Crystal record: Zr6GeBi2 (P-62c)

This crystal was built from Zr6GeBi2 (P-62m) by rearranging the Ge and Bi atoms into a pattern of space group P-62c.

Structure relaxed by r2SCAN in the program VASP. Relaxed separately: PBEsol (VASP) and the machine-learned potential MACE-MPA-0.

Computing times, on virtual CPUs of a shared Intel Xeon server
Method | k-points | One run
r2SCAN (VASP) | 5×5×4 | not given
r2SCAN (GPAW) | 5×5×4 | 21 min on 8 CPUs
PBEsol (VASP) | 5×5×4 | not given
TM (VASP) | 5×5×4 | not given
HSE06 (VASP) | 3×3×2 | not given
MACE-MPA-0 | n/a | under 1 s on 1 CPU
One run is the wall time to compute the 18-atom cell from scratch, at fixed geometry with those k-points, plus any analysis of its bands, orbitals and charges, which differs between methods.

Formation energy (eV/atom): r2SCAN gives −0.469, PBEsol gives −0.450, MACE-MPA-0 gives −0.377
Volume per atom (Å³): r2SCAN gives 22.83, PBEsol gives 22.16, MACE-MPA-0 gives 22.58
Bulk modulus (GPa): MACE-MPA-0 gives 105

It has no band gap in r2SCAN.

At 0 K, MACE-MPA-0 finds no imaginary vibration at the zone centre. In r2SCAN another ordering, of space group P-62m, lies 123 meV/atom lower.

{"space_group": "P-62c (No. 190)", "abc_angstrom": [7.683, 7.683, 8.037], "angles": [90, 90, 120], "sites": [["Bi", "2a", 0, 0, 0], ["Zr", "6g", 0, 0.4102, 0], ["Zr", "6h", 0.2579, 0.2747, 0.25], ["Ge", "2c", 0.3333, 0.6667, 0.25], ["Bi", "2d", 0.6667, 0.3333, 0.25]]}